K4Pt2S2TeSe (Cm)

This crystal was built from Cs2PtSSe (Imm2) by replacing 50% of the Se by Te in an ordered pattern, then replacing Cs by K.

How was it computed?
We optimised the atoms and lattice with plane-wave PBEsol, keeping the symmetry. For comparison we relaxed it with the hybrid HSE06 and the machine-learned potential PET-OMAD-S.

Computing times, on virtual CPUs of a shared AMD EPYC server
Method | k-points | One run
PBEsol | 5×5×5 | 84 s on 1 CPU
r2SCAN | 5×5×5 | 94 s on 1 CPU
HSE06 | 5×5×5 | 83 s on 6 CPUs
PET-OMAD-S | n/a | under 1 s on 1 CPU
One run is the wall time to compute the 10-atom cell from scratch, at fixed geometry with those k-points, plus any analysis of its bands, orbitals and charges, which differs between methods.

Spin-orbit coupling is left out of the properties listed below, though the crystal holds Pt and Te. The formation energy's elemental references include the S8 molecule.

What does the calculation predict?
Band gap (eV): PBEsol gives 0.97, HSE06 gives 2.04
Formation energy (eV/atom): PBEsol gives −0.881, HSE06 gives −1.024, PET-OMAD-S gives −0.875
Volume per atom (Å³): PBEsol gives 26.40, HSE06 gives 27.38, PET-OMAD-S gives 26.41
Bulk modulus (GPa): PET-OMAD-S gives 30
Shear modulus (GPa): PET-OMAD-S gives 14
Debye temperature from elasticity (K): PET-OMAD-S gives 186

In PBEsol the gap is indirect; the valence edge is mainly Pt d and S p.

What is known of its stability?
At 0 K, PBEsol finds no imaginary vibration at the zone centre.

Where are the atoms?
data_K4Pt2S2TeSe
_symmetry_space_group_name_H-M 'Cm'
_symmetry_Int_Tables_number 8
_cell_length_a 8.196
_cell_length_b 9.738
_cell_length_c 7.441
_cell_angle_alpha 90
_cell_angle_beta 117.22
_cell_angle_gamma 90
loop_
_atom_site_label
_atom_site_fract_x
_atom_site_fract_y
_atom_site_fract_z
S1 0.7299 0 0.6155
S2 0.7385 0 0.119
Te1 0.2855 0 0.3903
Se1 0.3043 0 0.9014
K1 0.4915 0.3068 0.502
K2 0.4867 0.3003 0.9892
Pt1 0.5314 0 0.2615
Pt2 0.5304 0 0.7682